Crystal record: Mn3Fe7Co2Pd2 (P4mm)

This crystal was derived from Mn3Fe7Pt2Pd2 (P4mm; itself made from FePd by substitution) by replacing Pt by Co.

The geometry is from PBEsol (our DFT code, 420 eV cutoff) under symmetry constraints. Single-point runs followed with r2SCAN (VASP). Values from the machine-learned potential SevenNet-l3i5 follow a separate relaxation.

Computing times, on virtual CPUs of a shared AMD EPYC server
Method | k-points | One run
PBEsol (our DFT code) | 13×13×2 | 3.2 min on 2 CPUs
r2SCAN (VASP) | 13×13×2 | not given
SevenNet-l3i5 | n/a | 1 s on 1 CPU
One run is the wall time to compute the 14-atom cell from scratch, at fixed geometry with those k-points, plus any analysis of its bands, orbitals and charges, which differs between methods.

The formation energy's elemental references include antiferromagnetic fcc Mn. The density of states is a broadened average over interpolated bands, and can be 20% or more from the value at the Fermi level itself. The spins were started parallel, and another order may lie lower. A review of the runs doubts the spin moment per atom and formation energy from r2SCAN (VASP), as the result may owe much to the strain of another method's geometry.

The crystal is tetragonal (P4mm). Its primitive cell in POSCAR format:
Mn3Fe7Co2Pd2
1.0
2.5228 0 0
0 2.5228 0
0 0 24.6748
Mn Fe Pd Co
3 7 2 2
Direct
0.5 0.5 0.0771
0.5 0.5 0.3511
0.5 0.5 0.7833
0 0 0.0094
0 0 0.1456
0 0 0.2825
0 0 0.4188
0 0 0.5778
0 0 0.7146
0 0 0.8508
0.5 0.5 0.498
0.5 0.5 0.9301
0.5 0.5 0.2141
0.5 0.5 0.6469

Formation energy (eV/atom): SevenNet-l3i5 gives −0.074
Spin moment per atom (μB): r2SCAN gives 2.31
Volume per atom (Å³): SevenNet-l3i5 gives 11.84
Bulk modulus (GPa): SevenNet-l3i5 gives 248
Density of states within 0.4 eV of E_F (states/eV per atom): r2SCAN gives 0.76

The hybrid HISS in our DFT code has no result, as its electronic state failed the program's own checks. The hybrid HSE06 in our DFT code has no result, as its electronic state failed the program's own checks.

At 0 K, SevenNet-l3i5 finds no imaginary vibration at the zone centre. In PBEsol it is unstable against its elements.